Magnetic moments of Cr2Ga2GeO8 (C2/m)

The starting structure is that of Ga4GeO8 (C2/m), with the Ga on one of its sites replaced by Cr.

VASP relaxed the atoms and the lattice in PBE+U, with PBE PAW potentials (O, Cr_pv, Ga_d, Ge_d), a 520 eV cutoff, Gaussian smearing of 0.05 eV, U = 3.7 eV on Cr d and 8×8×8 k-points along the computed cell's own vectors. r2SCAN was run once at that geometry, with no U, from the same starting spins. Its potential for Cr has the 3p shell in the core. The spins are collinear and spin–orbit coupling is left out, so no moment has an orbital part. An atom's moment is the part within a sphere round it, so the atoms' moments needn't add up to the cell's. In a test, such moments on V to Ni lay typically 0.2 to 0.4 μB from measured ordered moments. In a test, a search of spin orders like the one below ended with antiparallel spins for three in four known antiferromagnets, and with parallel ones for seven in eight ferromagnets.

Computing times, on virtual CPUs of a shared server
Method | k-points | Work | Runs | Total CPU time
PBE+U (VASP) | 8×8×8 | 1 cell of 13 atoms, relaxed | 9 | 12 h
r2SCAN (VASP) | 8×8×8 | 1 cell of 13 atoms, fixed geometry | 1 | 75 min
A total includes any relaxation, mostly from another method's geometry, and further runs for band edges, spin states, other properties or references, whose cells and meshes can differ.

The PBE+U formation energy is against the pure elements, each relaxed by the same method but with no U on Cr. It includes the fitted corrections of Wang et al. (2021) that the Materials Project uses: −0.687 eV for each O and −1.999 eV for each Cr. In a test on known compounds, such values lay typically 0.05 eV per atom from measured enthalpies, and over 0.18 in one case of ten. It doesn't show whether the crystal is stable against other compounds.

The crystal is monoclinic (C2/m). Its 13-atom cell in POSCAR format:
Cr2Ga2GeO8
1.0
0 -2.995 0
-6.541 1.4975 0.0936
-0.6268 1.4975 -7.746
O Cr Ga Ge
8 2 2 1
Direct
0.8867 0.4555 0.3179
0.1133 0.5445 0.6821
0.4505 0.822 0.0789
0.5495 0.178 0.9211
0.6465 0.8398 0.4532
0.8358 0.8836 0.7879
0.1642 0.1164 0.2121
0.3535 0.1602 0.5468
0.4604 0.6375 0.2832
0.5396 0.3625 0.7168
0.758 0.1534 0.3625
0.242 0.8466 0.6375
0 0 0

Spin moments in μB, in the same order of atoms:
PBE+U: −0.04 −0.04 −0.01 −0.01 −0.02 0.00 0.00 −0.02 2.92 2.92 0.02 0.02 0.02
r2SCAN: −0.03 −0.03 −0.01 −0.01 −0.02 0.01 0.01 −0.02 2.86 2.86 0.03 0.03 0.03

Net spin moment of the 13-atom cell: PBE+U gives 6.00 μB, r2SCAN gives 5.99 μB
Formation energy: PBE+U gives −2.017 eV/atom
Volume: PBE+U gives 11.69 Å³ per atom

In PBE+U the state given has parallel spins, and a gap at the computed k-points. Its spins started with sizes of 4 μB on Cr. The crystal was first relaxed from a start with parallel spins, and two other patterns of signs were then tried at that geometry. The first state is the one given. The nearest other had antiparallel spins that cancel, and lay within 1 meV per atom of Cr of it, above or below. So small a difference leaves the true order open. The relaxation kept the symmetry of the atoms and their starting spins. Any distortions of under 0.02 Å were then averaged out.